Relaxed structures: Sb2Se2Te

A uniaxial stress strained Sb2Se2Te along [1-100]. Positive strain is tensile. The atoms and the rest of the lattice relaxed, so that the only stress is the imposed one.

Sb2Se2Te (R3m), relaxed in LDA (VASP):
{"group": "R3m", "cell": {"a": 4.087, "c": 28.184}, "sites": [["Sb", "3a", 0, 0, 0.0033], ["Sb", "3a", 0, 0, 0.209], ["Se", "3a", 0, 0, 0.6049], ["Se", "3a", 0, 0, 0.8216], ["Te", "3a", 0, 0, 0.3995]]}

Sb2Se2Te (R3m), relaxed in HSE06+D3(BJ) (VASP):
{"group": "R3m", "cell": {"a": 4.043, "c": 28.395}, "sites": [["Sb", "3a", 0, 0, 0.0029], ["Sb", "3a", 0, 0, 0.2095], ["Se", "3a", 0, 0, 0.605], ["Se", "3a", 0, 0, 0.823], ["Te", "3a", 0, 0, 0.3979]]}

Sb2Se2Te (R3m), -2.4% uniaxial strain along [1-100], relaxed in r2SCAN+D3(BJ) (our DFT code):
{"group": "Cm", "cell": {"a": 6.953, "b": 4.141, "c": 10.16, "beta": 102.23}, "sites": [["Sb", "2a", 0.291, 0.5, 0.3675], ["Sb", "2a", 0.4989, 0.5, 0.9958], ["Se", "2a", 0.172, 0, 0.5205], ["Se", "2a", 0.3938, 0, 0.1842], ["Te", "2a", 0.106, 0.5, 0.8171]]}

Sb2Se2Te (R3m), -2.4% uniaxial strain along [1-100], relaxed in rVV10 (our DFT code):
{"group": "Cm", "cell": {"a": 7.126, "b": 4.241, "c": 10.116, "beta": 102.72}, "sites": [["Sb", "2a", 0.292, 0.5, 0.3723], ["Sb", "2a", 0.4973, 0.5, 0.9903], ["Se", "2a", 0.1755, 0, 0.5296], ["Se", "2a", 0.3941, 0, 0.1847], ["Te", "2a", 0.1029, 0.5, 0.8081]]}

Sb2Se2Te (R3m), -2.4% uniaxial strain along [1-100], relaxed in LDA (VASP):
{"group": "Cm", "cell": {"a": 6.909, "b": 4.114, "c": 9.724, "beta": 102.81}, "sites": [["Sb", "2a", 0.2916, 0.5, 0.3728], ["Sb", "2a", 0.4969, 0.5, 0.9903], ["Se", "2a", 0.1778, 0, 0.5351], ["Se", "2a", 0.3946, 0, 0.1851], ["Te", "2a", 0.1008, 0.5, 0.8019]]}

Sb2Se2Te (R3m), -2.4% uniaxial strain along [1-100], relaxed in HSE06+D3(BJ) (VASP):
{"group": "Cm", "cell": {"a": 6.834, "b": 4.07, "c": 9.777, "beta": 102.48}, "sites": [["Sb", "2a", 0.2918, 0.5, 0.3714], ["Sb", "2a", 0.4974, 0.5, 0.9915], ["Se", "2a", 0.1757, 0, 0.5309], ["Se", "2a", 0.3943, 0, 0.1849], ["Te", "2a", 0.1026, 0.5, 0.8064]]}

Sb2Se2Te (R3m), -1.2% uniaxial strain along [1-100], relaxed in r2SCAN+D3(BJ) (our DFT code):
{"group": "Cm", "cell": {"a": 7.038, "b": 4.127, "c": 10.145, "beta": 102.92}, "sites": [["Sb", "2a", 0.2904, 0.5, 0.3676], ["Sb", "2a", 0.4987, 0.5, 0.9958], ["Se", "2a", 0.1728, 0, 0.5204], ["Se", "2a", 0.3942, 0, 0.1843], ["Te", "2a", 0.1056, 0.5, 0.817]]}

Sb2Se2Te (R3m), -1.2% uniaxial strain along [1-100], relaxed in rVV10 (our DFT code):
{"group": "Cm", "cell": {"a": 7.213, "b": 4.228, "c": 10.092, "beta": 103.35}, "sites": [["Sb", "2a", 0.2915, 0.5, 0.3725], ["Sb", "2a", 0.497, 0.5, 0.9901], ["Se", "2a", 0.176, 0, 0.5298], ["Se", "2a", 0.3945, 0, 0.1849], ["Te", "2a", 0.1027, 0.5, 0.8078]]}

Sb2Se2Te (R3m), -1.2% uniaxial strain along [1-100], relaxed in HSE06+D3(BJ) (VASP):
{"group": "Cm", "cell": {"a": 6.918, "b": 4.056, "c": 9.762, "beta": 103.21}, "sites": [["Sb", "2a", 0.2914, 0.5, 0.3715], ["Sb", "2a", 0.4972, 0.5, 0.9914], ["Se", "2a", 0.1766, 0, 0.531], ["Se", "2a", 0.3946, 0, 0.185], ["Te", "2a", 0.102, 0.5, 0.8062]]}

Sb2Se2Te (R3m), +1.2% uniaxial strain along [1-100], relaxed in r2SCAN+D3(BJ) (our DFT code):
{"group": "Cm", "cell": {"a": 7.209, "b": 4.101, "c": 10.105, "beta": 104.17}, "sites": [["Sb", "2a", 0.2875, 0.5, 0.3679], ["Sb", "2a", 0.4983, 0.5, 0.9957], ["Se", "2a", 0.1743, 0, 0.5205], ["Se", "2a", 0.3957, 0, 0.1844], ["Te", "2a", 0.1059, 0.5, 0.8167]]}

Sb2Se2Te (R3m), +1.2% uniaxial strain along [1-100], relaxed in rVV10 (our DFT code):
{"group": "Cm", "cell": {"a": 7.387, "b": 4.203, "c": 10.046, "beta": 104.58}, "sites": [["Sb", "2a", 0.2898, 0.5, 0.3729], ["Sb", "2a", 0.4961, 0.5, 0.9898], ["Se", "2a", 0.1774, 0, 0.5301], ["Se", "2a", 0.3958, 0, 0.185], ["Te", "2a", 0.1025, 0.5, 0.8073]]}

Sb2Se2Te (R3m), +1.2% uniaxial strain along [1-100], relaxed in LDA (VASP):
{"group": "Cm", "cell": {"a": 7.163, "b": 4.076, "c": 9.664, "beta": 104.7}, "sites": [["Sb", "2a", 0.2906, 0.5, 0.3731], ["Sb", "2a", 0.4965, 0.5, 0.9901], ["Se", "2a", 0.1787, 0, 0.5353], ["Se", "2a", 0.3954, 0, 0.1853], ["Te", "2a", 0.1005, 0.5, 0.8014]]}

Sb2Se2Te (R3m), +1.2% uniaxial strain along [1-100], relaxed in HSE06+D3(BJ) (VASP):
{"group": "Cm", "cell": {"a": 7.085, "b": 4.032, "c": 9.729, "beta": 104.46}, "sites": [["Sb", "2a", 0.2894, 0.5, 0.3716], ["Sb", "2a", 0.497, 0.5, 0.9914], ["Se", "2a", 0.1774, 0, 0.5309], ["Se", "2a", 0.3956, 0, 0.1851], ["Te", "2a", 0.1023, 0.5, 0.8061]]}

Sb2Se2Te (R3m), +2.4% uniaxial strain along [1-100], relaxed in r2SCAN+D3(BJ) (our DFT code):
{"group": "Cm", "cell": {"a": 7.294, "b": 4.089, "c": 10.081, "beta": 104.77}, "sites": [["Sb", "2a", 0.2844, 0.5, 0.368], ["Sb", "2a", 0.4978, 0.5, 0.9955], ["Se", "2a", 0.1756, 0, 0.5207], ["Se", "2a", 0.3972, 0, 0.1844], ["Te", "2a", 0.1067, 0.5, 0.8164]]}

Sb2Se2Te (R3m), +2.4% uniaxial strain along [1-100], relaxed in rVV10 (our DFT code):
{"group": "Cm", "cell": {"a": 7.475, "b": 4.192, "c": 10.024, "beta": 105.17}, "sites": [["Sb", "2a", 0.2881, 0.5, 0.373], ["Sb", "2a", 0.4953, 0.5, 0.9896], ["Se", "2a", 0.1785, 0, 0.5303], ["Se", "2a", 0.3971, 0, 0.1852], ["Te", "2a", 0.1027, 0.5, 0.807]]}

Sb2Se2Te (R3m), +2.4% uniaxial strain along [1-100], relaxed in LDA (VASP):
{"group": "Cm", "cell": {"a": 7.248, "b": 4.065, "c": 9.64, "beta": 105.29}, "sites": [["Sb", "2a", 0.2899, 0.5, 0.3732], ["Sb", "2a", 0.4963, 0.5, 0.99], ["Se", "2a", 0.1791, 0, 0.5354], ["Se", "2a", 0.3958, 0, 0.1853], ["Te", "2a", 0.1006, 0.5, 0.8013]]}

Sb2Se2Te (R3m), +2.4% uniaxial strain along [1-100], relaxed in HSE06+D3(BJ) (VASP):
{"group": "Cm", "cell": {"a": 7.169, "b": 4.021, "c": 9.709, "beta": 105.05}, "sites": [["Sb", "2a", 0.2878, 0.5, 0.3717], ["Sb", "2a", 0.4968, 0.5, 0.9913], ["Se", "2a", 0.178, 0, 0.5308], ["Se", "2a", 0.3964, 0, 0.1851], ["Te", "2a", 0.1027, 0.5, 0.8061]]}

Sb2Se2Te (R3m), +2.4% uniaxial strain along [1-100], other dimensions held, relaxed in r2SCAN+D3(BJ) (our DFT code):
{"group": "Cm", "cell": {"a": 7.295, "b": 4.113, "c": 10.138, "beta": 103.88}, "sites": [["Sb", "2a", 0.2175, 0, 0.6334], ["Sb", "2a", 0.4991, 0.5, 0.0029], ["Se", "2a", 0.1035, 0.5, 0.8158], ["Se", "2a", 0.3303, 0.5, 0.4825], ["Te", "2a", 0.3878, 0, 0.1802]]}

Sb2Se2Te (R3m), +2.4% uniaxial strain along [1-100], other dimensions held, relaxed in rVV10 (our DFT code):
{"group": "Cm", "cell": {"a": 7.476, "b": 4.215, "c": 10.084, "beta": 104.31}, "sites": [["Sb", "2a", 0.0022, 0, 0.0092], ["Sb", "2a", 0.2138, 0, 0.628], ["Se", "2a", 0.1034, 0.5, 0.8151], ["Se", "2a", 0.3264, 0.5, 0.4725], ["Te", "2a", 0.3925, 0, 0.1901]]}

Sb2Se2Te (R3m), +2.4% uniaxial strain along [1-100], other dimensions held, relaxed in LDA (VASP):
{"group": "Cm", "cell": {"a": 7.249, "b": 4.087, "c": 9.7, "beta": 104.42}, "sites": [["Sb", "2a", 0.0013, 0, 0.0086], ["Sb", "2a", 0.2122, 0, 0.6279], ["Se", "2a", 0.1046, 0.5, 0.815], ["Se", "2a", 0.3257, 0.5, 0.4678], ["Te", "2a", 0.3946, 0, 0.1956]]}

Sb2Se2Te (R3m), +2.4% uniaxial strain along [1-100], other dimensions held, relaxed in HSE06+D3(BJ) (VASP):
{"group": "Cm", "cell": {"a": 7.17, "b": 4.043, "c": 9.762, "beta": 104.17}, "sites": [["Sb", "2a", 0.0007, 0, 0.0073], ["Sb", "2a", 0.214, 0, 0.6294], ["Se", "2a", 0.1042, 0.5, 0.8152], ["Se", "2a", 0.3269, 0.5, 0.4721], ["Te", "2a", 0.3924, 0, 0.1909]]}
